Relaxed structures: ZrN

The amount of C in strained ZrN was varied, by putting it in place of one N atom in cells of 32, 16 and 8 atoms. In each cell the atoms and the lattice normal to the strained plane relaxed.

C substituting for N in ZrN (I4/mmm), under -0.75% of biaxial strain in the (001) plane, 6.25% C, relaxed in PBE (Quantum ESPRESSO):
{"group": "I4/mmm", "cell": {"a": 9.119, "c": 9.238}, "sites": [["C", "2a", 0, 0, 0], ["N", "2b", 0, 0, 0.5], ["N", "4c", 0, 0.5, 0], ["N", "8h", 0.2494, 0.2494, 0.5], ["N", "16n", 0, 0.2505, 0.2506], ["Zr", "4d", 0, 0.5, 0.25], ["Zr", "4e", 0, 0, 0.248], ["Zr", "8f", 0.25, 0.25, 0.25], ["Zr", "8i", 0, 0.2488, 0], ["Zr", "8j", 0, 0.25, 0.5]]}

C substituting for N in ZrN (I4/mmm), under -0.75% of biaxial strain in the (001) plane, 12.5% C, relaxed in PBE (Quantum ESPRESSO):
{"group": "I4/mmm", "cell": {"a": 6.448, "c": 9.262}, "sites": [["C", "2a", 0, 0, 0], ["N", "2b", 0, 0, 0.5], ["N", "4c", 0, 0.5, 0], ["N", "8f", 0.25, 0.25, 0.25], ["Zr", "4d", 0, 0.5, 0.25], ["Zr", "4e", 0, 0, 0.2473], ["Zr", "8h", 0.2485, 0.2485, 0]]}

C substituting for N in ZrN (I4/mmm), under -0.75% of biaxial strain in the (001) plane, 25% C, relaxed in PBE (Quantum ESPRESSO):
8
Lattice="-3.2242 -3.2242 0 -3.2242 3.2242 0 3.2242 0 -4.6574" pbc="T T T"
Zr -3.224 0 -2.372
N -1.612 -1.612 -2.329
Zr 0 0 -2.286
N -1.612 1.612 -2.329
Zr -1.612 -1.612 0
N -3.224 0 0
C 0 0 0
Zr -1.612 1.612 0
